Relaxed structures: Pd3Al

Films of Pd3Al with (101) faces were cut to different thicknesses. Each has the bulk's composition, and bare surfaces. The in-plane lattice was held at the bulk's, and all atoms relaxed.

The (101) surface of Pd3Al (I4/mcm), 4.4 Å film, relaxed in r2SCAN:
8
Lattice="5.3703 0 0 -2.6852 4.8476 0 0 0 15.665" pbc="T T F"
Pd 1.496 0.474 6.668
Pd 2.434 3.15 6.72
Pd 4.193 0.933 6.759
Al -0.063 3.14 6.957
Al 2.748 4.68 8.708
Pd 1.178 2.039 8.906
Pd 0.252 4.67 8.945
Pd 3.875 2.498 8.997

The (101) surface of Pd3Al (I4/mcm), 4.4 Å film, relaxed in PBEsol:
8
Lattice="5.3377 0 0 -2.6689 4.8192 0 0 0 15.665" pbc="T T F"
Pd 1.473 0.506 6.685
Pd 2.458 3.132 6.725
Pd 4.151 0.897 6.766
Al -0.054 3.121 6.93
Al 2.723 4.653 8.735
Pd 1.186 2.058 8.899
Pd 0.211 4.642 8.94
Pd 3.865 2.449 8.98

The (101) surface of Pd3Al (I4/mcm), 6.7 Å film, relaxed in r2SCAN:
12
Lattice="5.3703 0 0 -2.6852 4.8476 0 0 0 17.8873" pbc="T T F"
Pd 1.579 0.486 6.608
Pd 2.557 3.163 6.756
Pd 4.281 0.893 6.851
Al -0.007 3.137 6.863
Pd 1.146 2.011 8.819
Pd 0.175 4.653 8.944
Al 2.729 4.653 8.944
Pd 3.831 2.448 9.068
Al 2.678 1.321 11.024
Pd 1.596 3.565 11.036
Pd -0.128 1.295 11.132
Pd -1.106 3.972 11.279

The (101) surface of Pd3Al (I4/mcm), 6.7 Å film, relaxed in PBEsol:
12
Lattice="5.3377 0 0 -2.6689 4.8192 0 0 0 17.8873" pbc="T T F"
Pd 1.551 0.526 6.629
Pd 2.583 3.137 6.761
Pd 4.237 0.852 6.86
Al 0 3.119 6.851
Pd 1.15 2.035 8.828
Pd 0.131 4.626 8.944
Al 2.712 4.626 8.944
Pd 3.819 2.397 9.06
Al 2.669 1.313 11.037
Pd 1.568 3.58 11.027
Pd -0.086 1.295 11.126
Pd -1.118 3.906 11.258

The (101) surface of Pd3Al (I4/mcm), 8.9 Å film, relaxed in r2SCAN:
16
Lattice="5.3703 0 0 -2.6852 4.8476 0 0 0 20.1096" pbc="T T F"
Pd 1.552 0.5 6.575
Pd 2.555 3.159 6.763
Pd 4.248 0.893 6.855
Al -0.044 3.154 6.862
Pd 1.071 2.01 8.774
Pd 0.075 4.645 8.95
Al 2.676 4.628 8.884
Pd 3.764 2.393 9.142
Pd 1.607 3.552 10.967
Pd -0.075 1.3 11.16
Al 2.695 1.316 11.226
Pd -1.071 3.934 11.336
Al 0.044 2.79 13.248
Pd 3.808 0.204 13.254
Pd 2.815 2.785 13.346
Pd 1.133 0.597 13.535

The (101) surface of Pd3Al (I4/mcm), 8.9 Å film, relaxed in PBEsol:
16
Lattice="5.3377 0 0 -2.6689 4.8192 0 0 0 20.1096" pbc="T T F"
Pd 1.539 0.533 6.605
Al -0.022 3.135 6.85
Pd 2.583 3.138 6.781
Pd 4.216 0.861 6.873
Pd 1.088 2.027 8.792
Al 2.668 4.606 8.909
Pd 0.056 4.615 8.953
Pd 3.765 2.356 9.134
Pd 1.572 3.554 10.976
Pd -0.056 1.295 11.157
Al 2.669 1.304 11.201
Pd -1.088 3.883 11.318
Pd 3.79 0.229 13.237
Al 0.022 2.774 13.26
Pd 2.755 2.771 13.328
Pd 1.13 0.557 13.505
